Relaxed structures: Ni3Sn

In Ni3Sn, one Sn atom in 8 was replaced by Zn or Ag. All runs used one cell of 32 atoms, in which the atoms and the lattice relaxed.

Ni3Sn (Pm-3m), relaxed in SCAN+rVV10 (VASP):
{"group": "Pm-3m", "cell": {"a": 3.668}, "sites": [["Ni", "3c", 0, 0.5, 0.5], ["Sn", "1a", 0, 0, 0]]}

Zn substituting for Sn in Ni3Sn (Pm-3m), 1 in 8, relaxed in r2SCAN (our DFT code):
{"group": "Pm-3m", "cell": {"a": 7.34}, "sites": [["Ni", "12i", 0, 0.2454, 0.2454], ["Ni", "12j", 0.2494, 0.2494, 0.5], ["Sn", "1b", 0.5, 0.5, 0.5], ["Sn", "3c", 0, 0.5, 0.5], ["Sn", "3d", 0, 0, 0.5], ["Zn", "1a", 0, 0, 0]]}

Zn substituting for Sn in Ni3Sn (Pm-3m), 1 in 8, relaxed in PBEsol (our DFT code):
{"group": "Pm-3m", "cell": {"a": 7.319}, "sites": [["Ni", "12i", 0, 0.2455, 0.2455], ["Ni", "12j", 0.2494, 0.2494, 0.5], ["Sn", "1b", 0.5, 0.5, 0.5], ["Sn", "3c", 0, 0.5, 0.5], ["Sn", "3d", 0, 0, 0.5], ["Zn", "1a", 0, 0, 0]]}

Zn substituting for Sn in Ni3Sn (Pm-3m), 1 in 8, relaxed in SCAN+rVV10 (VASP):
{"group": "Pm-3m", "cell": {"a": 7.297}, "sites": [["Ni", "12i", 0, 0.2454, 0.2454], ["Ni", "12j", 0.2497, 0.2497, 0.5], ["Sn", "1b", 0.5, 0.5, 0.5], ["Sn", "3c", 0, 0.5, 0.5], ["Sn", "3d", 0, 0, 0.5], ["Zn", "1a", 0, 0, 0]]}

Zn substituting for Sn in Ni3Sn (Pm-3m), 1 in 8, relaxed in HSE06 (our DFT code):
{"group": "Pm-3m", "cell": {"a": 7.338}, "sites": [["Ni", "12i", 0, 0.2467, 0.2467], ["Ni", "12j", 0.2495, 0.2495, 0.5], ["Sn", "1b", 0.5, 0.5, 0.5], ["Sn", "3c", 0, 0.5, 0.5], ["Sn", "3d", 0, 0, 0.5], ["Zn", "1a", 0, 0, 0]]}

Ag substituting for Sn in Ni3Sn (Pm-3m), 1 in 8, relaxed in r2SCAN (our DFT code):
{"group": "Pm-3m", "cell": {"a": 7.367}, "sites": [["Ag", "1a", 0, 0, 0], ["Ni", "12i", 0, 0.2502, 0.2502], ["Ni", "12j", 0.2502, 0.2502, 0.5], ["Sn", "1b", 0.5, 0.5, 0.5], ["Sn", "3c", 0, 0.5, 0.5], ["Sn", "3d", 0, 0, 0.5]]}

Ag substituting for Sn in Ni3Sn (Pm-3m), 1 in 8, relaxed in PBEsol (our DFT code):
{"group": "Pm-3m", "cell": {"a": 7.343}, "sites": [["Ag", "1a", 0, 0, 0], ["Ni", "12i", 0, 0.2499, 0.2499], ["Ni", "12j", 0.2501, 0.2501, 0.5], ["Sn", "1b", 0.5, 0.5, 0.5], ["Sn", "3c", 0, 0.5, 0.5], ["Sn", "3d", 0, 0, 0.5]]}

Ag substituting for Sn in Ni3Sn (Pm-3m), 1 in 8, relaxed in SCAN+rVV10 (VASP):
{"group": "Pm-3m", "cell": {"a": 7.328}, "sites": [["Ag", "1a", 0, 0, 0], ["Ni", "12i", 0, 0.25, 0.25], ["Ni", "12j", 0.25, 0.25, 0.5], ["Sn", "1b", 0.5, 0.5, 0.5], ["Sn", "3c", 0, 0.5, 0.5], ["Sn", "3d", 0, 0, 0.5]]}

Ag substituting for Sn in Ni3Sn (Pm-3m), 1 in 8, relaxed in HSE06 (our DFT code):
{"group": "Pm-3m", "cell": {"a": 7.364}, "sites": [["Ag", "1a", 0, 0, 0], ["Ni", "12i", 0, 0.2518, 0.2518], ["Ni", "12j", 0.2503, 0.2503, 0.5], ["Sn", "1b", 0.5, 0.5, 0.5], ["Sn", "3c", 0, 0.5, 0.5], ["Sn", "3d", 0, 0, 0.5]]}
